Relaxed structures: CuBiO2

Biaxial strain was applied to CuBiO2 in the (010) plane. Positive strain is tensile. Indices refer to the conventional cell of the ordered crystal (Immm). The atoms and the rest of the lattice relaxed, so that the only stress is the imposed one.

CuBiO2 (Immm), relaxed in LAK (VASP):
{"group": "Immm", "cell": {"a": 4.036, "b": 6.035, "c": 11.404}, "sites": [["Bi", "4j", 0, 0.5, 0.3001], ["Cu", "4g", 0, 0.2769, 0], ["O", "8l", 0, 0.2465, 0.1613]]}

CuBiO2 (Immm), relaxed in vdW-DF-C09 (SIESTA):
{"group": "Immm", "cell": {"a": 3.916, "b": 5.947, "c": 11.255}, "sites": [["Bi", "4j", 0, 0.5, 0.3109], ["Cu", "4g", 0, 0.2837, 0], ["O", "8l", 0, 0.2461, 0.1608]]}

CuBiO2 (Immm), -0.75% biaxial strain in the (010) plane, relaxed in r2SCAN (VASP):
{"group": "Immm", "cell": {"a": 3.961, "b": 5.943, "c": 11.109}, "sites": [["Bi", "4j", 0, 0.5, 0.3069], ["Cu", "4g", 0, 0.2818, 0], ["O", "8l", 0, 0.2486, 0.1626]]}

CuBiO2 (Immm), -0.75% biaxial strain in the (010) plane, relaxed in PBEsol (VASP):
{"group": "Immm", "cell": {"a": 3.914, "b": 5.941, "c": 11.092}, "sites": [["Bi", "4j", 0, 0.5, 0.3084], ["Cu", "4g", 0, 0.2802, 0], ["O", "8l", 0, 0.2479, 0.1618]]}

CuBiO2 (Immm), -0.75% biaxial strain in the (010) plane, relaxed in LAK (VASP):
{"group": "Immm", "cell": {"a": 4.007, "b": 6.052, "c": 11.318}, "sites": [["Bi", "4j", 0, 0.5, 0.3015], ["Cu", "4g", 0, 0.2784, 0], ["O", "8l", 0, 0.2469, 0.1619]]}

CuBiO2 (Immm), -0.75% biaxial strain in the (010) plane, relaxed in vdW-DF-C09 (SIESTA):
{"group": "Immm", "cell": {"a": 3.886, "b": 5.976, "c": 11.17}, "sites": [["Bi", "4j", 0, 0.5, 0.3122], ["Cu", "4g", 0, 0.2854, 0], ["O", "8l", 0, 0.2469, 0.1614]]}

CuBiO2 (Immm), -1.5% biaxial strain in the (010) plane, relaxed in r2SCAN (VASP):
{"group": "Immm", "cell": {"a": 3.932, "b": 5.966, "c": 11.025}, "sites": [["Bi", "4j", 0, 0.5, 0.3084], ["Cu", "4g", 0, 0.2838, 0], ["O", "8l", 0, 0.2492, 0.1631]]}

CuBiO2 (Immm), -1.5% biaxial strain in the (010) plane, relaxed in PBEsol (VASP):
{"group": "Immm", "cell": {"a": 3.885, "b": 5.966, "c": 11.008}, "sites": [["Bi", "4j", 0, 0.5, 0.3099], ["Cu", "4g", 0, 0.2822, 0], ["O", "8l", 0, 0.2486, 0.1624]]}

CuBiO2 (Immm), -1.5% biaxial strain in the (010) plane, relaxed in LAK (VASP):
{"group": "Immm", "cell": {"a": 3.977, "b": 6.074, "c": 11.232}, "sites": [["Bi", "4j", 0, 0.5, 0.3031], ["Cu", "4g", 0, 0.2833, 0], ["O", "8l", 0, 0.2481, 0.1623]]}

CuBiO2 (Immm), -1.5% biaxial strain in the (010) plane, relaxed in vdW-DF-C09 (SIESTA):
{"group": "Immm", "cell": {"a": 3.857, "b": 6.005, "c": 11.086}, "sites": [["Bi", "4j", 0, 0.5, 0.3135], ["Cu", "4g", 0, 0.2872, 0], ["O", "8l", 0, 0.2477, 0.1619]]}

CuBiO2 (Immm), -2.25% biaxial strain in the (010) plane, relaxed in r2SCAN (VASP):
{"group": "Immm", "cell": {"a": 3.902, "b": 5.99, "c": 10.941}, "sites": [["Bi", "4j", 0, 0.5, 0.3098], ["Cu", "4g", 0, 0.2861, 0], ["O", "8l", 0, 0.2499, 0.1637]]}

CuBiO2 (Immm), -2.25% biaxial strain in the (010) plane, relaxed in PBEsol (VASP):
{"group": "Immm", "cell": {"a": 3.855, "b": 5.993, "c": 10.924}, "sites": [["Bi", "4j", 0, 0.5, 0.3113], ["Cu", "4g", 0, 0.2843, 0], ["O", "8l", 0, 0.2494, 0.163]]}

CuBiO2 (Immm), -2.25% biaxial strain in the (010) plane, relaxed in LAK (VASP):
{"group": "Immm", "cell": {"a": 3.947, "b": 6.093, "c": 11.147}, "sites": [["Bi", "4j", 0, 0.5, 0.3045], ["Cu", "4g", 0, 0.2851, 0], ["O", "8l", 0, 0.2487, 0.1628]]}

CuBiO2 (Immm), -2.25% biaxial strain in the (010) plane, relaxed in vdW-DF-C09 (SIESTA):
{"group": "Immm", "cell": {"a": 3.828, "b": 6.037, "c": 11.001}, "sites": [["Bi", "4j", 0, 0.5, 0.3148], ["Cu", "4g", 0, 0.2891, 0], ["O", "8l", 0, 0.2486, 0.1625]]}

CuBiO2 (Immm), -2.25% biaxial strain in the (010) plane, other dimensions held, relaxed in r2SCAN (VASP):
{"group": "Immm", "cell": {"a": 3.902, "b": 5.92, "c": 10.941}, "sites": [["Bi", "4j", 0, 0.5, 0.3109], ["Cu", "4g", 0, 0.2858, 0], ["O", "8l", 0, 0.25, 0.1637]]}

CuBiO2 (Immm), -2.25% biaxial strain in the (010) plane, other dimensions held, relaxed in PBEsol (VASP):
{"group": "Immm", "cell": {"a": 3.855, "b": 5.917, "c": 10.924}, "sites": [["Bi", "4j", 0, 0.5, 0.3126], ["Cu", "4g", 0, 0.2845, 0], ["O", "8l", 0, 0.2498, 0.1631]]}

CuBiO2 (Immm), -2.25% biaxial strain in the (010) plane, other dimensions held, relaxed in LAK (VASP):
{"group": "Immm", "cell": {"a": 3.947, "b": 6.033, "c": 11.147}, "sites": [["Bi", "4j", 0, 0.5, 0.3055], ["Cu", "4g", 0, 0.2857, 0], ["O", "8l", 0, 0.2488, 0.1629]]}

CuBiO2 (Immm), -2.25% biaxial strain in the (010) plane, other dimensions held, relaxed in vdW-DF-C09 (SIESTA):
{"group": "Immm", "cell": {"a": 3.828, "b": 5.948, "c": 11.001}, "sites": [["Bi", "4j", 0, 0.5, 0.3163], ["Cu", "4g", 0, 0.2887, 0], ["O", "8l", 0, 0.2493, 0.1626]]}
